Relaxed structures: MoS2

One point defect at a time was put into a sheet of strained MoS2: S vacancy; Mo vacancy; S-on-Mo antisite. The perfect cell has 36 atoms. Its lattice was held, and the atoms relaxed.

A sheet of MoS2, under +1.5% of biaxial strain in its plane, relaxed in LDA (GPAW):
36
Lattice="0 10.9553 0 -9.4875 -5.4776 0 0 0 16.1307" pbc="T T F"
S -7.906 -4.565 6.53
S -6.325 -1.826 6.53
S -3.163 -1.826 6.53
S -7.906 0.913 6.53
S -4.744 0.913 6.53
S -1.581 0.913 6.53
S -6.325 3.652 6.53
S -3.163 3.652 6.53
S 0 3.652 6.53
S -4.744 6.391 6.53
S -1.581 6.391 6.53
S 0 9.129 6.53
Mo -6.325 -3.652 8.065
Mo -7.906 -0.913 8.065
Mo -4.744 -0.913 8.065
Mo -1.581 -0.913 8.065
Mo -6.325 1.826 8.065
Mo -3.163 1.826 8.065
Mo 0 1.826 8.065
Mo -7.906 4.565 8.065
Mo -4.744 4.565 8.065
Mo -1.581 4.565 8.065
Mo -3.163 7.304 8.065
Mo 0 7.304 8.065
S -7.906 -4.565 9.601
S -6.325 -1.826 9.601
S -3.163 -1.826 9.601
S -7.906 0.913 9.601
S -4.744 0.913 9.601
S -1.581 0.913 9.601
S -6.325 3.652 9.601
S -3.163 3.652 9.601
S 0 3.652 9.601
S -4.744 6.391 9.601
S -1.581 6.391 9.601
S 0 9.129 9.601

A neutral S vacancy in a sheet of MoS2, under +1.5% of biaxial strain in its plane, 36-atom cell, relaxed in LDA (GPAW):
35
Lattice="0 10.9553 0 -9.4875 -5.4776 0 0 0 16.1307" pbc="T T F"
S -7.906 -4.565 6.499
S -6.31 -1.846 6.521
S -1.571 0.936 6.521
S -9.463 3.649 6.521
S -6.35 3.649 6.521
S -0.015 3.632 6.521
S -4.754 6.414 6.521
S -3.161 -1.825 6.551
S -7.906 0.911 6.551
S -4.744 0.913 6.553
S -3.164 3.653 6.551
S -1.581 6.391 6.553
Mo -9.451 -3.673 8.031
Mo -6.361 -3.673 8.031
Mo -7.906 4.607 8.031
Mo -7.906 -0.945 8.057
Mo -4.746 -0.918 8.083
Mo -1.554 -0.897 8.057
Mo -9.484 1.831 8.083
Mo -6.328 1.831 8.083
Mo -3.157 1.826 8.083
Mo -4.771 4.581 8.057
Mo -1.579 4.56 8.083
Mo -3.168 7.304 8.083
S -9.454 -1.884 9.591
S -6.359 -1.884 9.591
S -3.142 -1.814 9.606
S -7.906 0.889 9.606
S -4.744 0.913 9.62
S -1.514 0.913 9.591
S -9.454 3.71 9.591
S -6.358 3.71 9.591
S -3.183 3.664 9.606
S -4.811 6.39 9.591
S -1.581 6.391 9.62

A neutral Mo vacancy in a sheet of MoS2, under +1.5% of biaxial strain in its plane, 36-atom cell, relaxed in LDA (GPAW):
35
Lattice="0 10.9553 0 -9.4875 -5.4776 0 0 0 16.1307" pbc="T T F"
S -6.37 -1.852 6.537
S -3.191 -1.835 6.533
S -7.913 0.942 6.533
S -4.766 0.893 6.533
S -1.644 0.876 6.511
S -6.296 3.643 6.533
S -3.117 3.626 6.537
S 0 3.725 6.511
S -7.843 6.354 6.511
S -4.721 6.37 6.533
S -1.575 6.42 6.533
S 0 9.181 6.537
Mo -7.954 -0.902 8.065
Mo -4.781 -0.934 8.065
Mo -1.614 -0.877 8.065
Mo -6.325 1.826 8.065
Mo -3.148 1.779 8.065
Mo -4.707 4.543 8.065
Mo -7.873 4.6 8.065
Mo -1.534 4.576 8.065
Mo -6.339 7.257 8.065
Mo -3.163 7.304 8.065
Mo 0 7.346 8.065
S -6.37 -1.852 9.594
S -3.191 -1.835 9.597
S -7.913 0.942 9.597
S -4.766 0.893 9.597
S -1.644 0.876 9.62
S -6.296 3.643 9.597
S -3.117 3.626 9.594
S 0 3.725 9.62
S -7.843 6.354 9.62
S -4.721 6.37 9.597
S -1.575 6.42 9.597
S 0 9.181 9.594

A neutral S-on-Mo antisite in a sheet of MoS2, under +1.5% of biaxial strain in its plane, 36-atom cell, relaxed in LDA (GPAW):
36
Lattice="0 10.9553 0 -9.4875 -5.4776 0 0 0 16.1307" pbc="T T F"
S -6.35 -1.837 6.518
S -3.219 -1.846 6.519
S -7.932 0.932 6.519
S -4.792 0.878 6.519
S -6.298 3.608 6.522
S -3.158 3.62 6.539
S -0.061 3.741 6.535
S -7.862 6.298 6.535
S -4.743 6.363 6.519
S -1.609 6.44 6.522
S -0.028 9.154 6.539
S -1.678 0.86 6.553
S -8.86 -3.286 8.064
Mo -7.923 -0.864 8.064
Mo -4.781 -0.932 8.064
Mo -1.658 -0.922 8.064
Mo -6.346 1.797 8.064
Mo -3.211 1.769 8.064
Mo -7.874 4.501 8.064
Mo -4.738 4.54 8.064
Mo -1.623 4.629 8.064
Mo -6.294 7.269 8.064
Mo -3.2 7.304 8.064
Mo -0.021 7.326 8.064
S -6.35 -1.837 9.61
S -3.219 -1.846 9.609
S -7.932 0.932 9.61
S -4.792 0.878 9.609
S -1.678 0.86 9.575
S -6.298 3.608 9.606
S -3.158 3.62 9.589
S -0.061 3.741 9.594
S -7.862 6.298 9.594
S -4.743 6.363 9.61
S -1.609 6.44 9.606
S -0.028 9.154 9.589
